Computed properties of VCo3Ge3Si (R3)

VCo3Ge3Si was modelled from RuCo3Ge3Si (R3; itself made from CoGe by substitution) by replacing Ru by V.

How was it computed?
Our DFT code relaxed the cell in PBEsol, with our DFT code's soft PAW datasets, plane waves to 420 eV, Gaussian smearing of 0.1 eV. That geometry also served for the hybrid HSE06 (our DFT code) and MGGAC (VASP). A copy was also relaxed with the machine-learned potential PET-OMat-S.

Computing times, on virtual CPUs of a shared AMD EPYC server
Method | k-points | One run
PBEsol (our DFT code) | 9×9×9 | 83 s on 1 CPU
MGGAC (VASP) | 9×9×9 | not given
r2SCAN (GPAW) | 9×9×9 | not given
HSE06 (our DFT code) | 7×7×7 | 56 s on 6 CPUs
PET-OMat-S | n/a | under 1 s on 1 CPU
One run is the wall time to compute the 8-atom cell from scratch, at fixed geometry with those k-points, plus any analysis of its bands, orbitals and charges, which differs between methods.

The properties listed below are for a state with no moment on Co. HSE06 tends to make a metal's bands too wide and its moments too large, so a GGA is often nearer to measurement. MGGAC is a meta-GGA whose exchange comes from a model hole and depends on the kinetic energy density alone. The density of states is a broadened average over interpolated bands, and can be 20% or more from the value at the Fermi level itself.

What does the calculation predict?
Formation energy (eV/atom): PBEsol gives −0.290, PET-OMat-S gives −0.207
Volume per atom (Å³): PBEsol gives 12.25, PET-OMat-S gives 12.79
Bulk modulus (GPa): PET-OMat-S gives 156
Density of states at E_F (states/eV per atom): PBEsol gives 0.97, HSE06 gives 0.34, MGGAC gives 0.85

It has no band gap in PBEsol, and the states at the Fermi level are mainly Co d and V d. It has none in HSE06 either.

What is known of its stability?
At 0 K, PET-OMat-S finds no imaginary vibration in a supercell of 64 atoms.

Where are the atoms?
The crystal is trigonal (R3). Its primitive cell in POSCAR format:
VCo3Ge3Si
1.0
3.2713 1.8887 2.6444
-3.2713 1.8887 2.6444
0 -3.7773 2.6444
Si Co Ge V
1 3 3 1
Direct
0.167 0.167 0.167
0.1321 0.6372 0.3571
0.3571 0.1321 0.6372
0.6372 0.3571 0.1321
0.8441 0.3434 0.6547
0.6547 0.8441 0.3434
0.3434 0.6547 0.8441
0.8645 0.8645 0.8645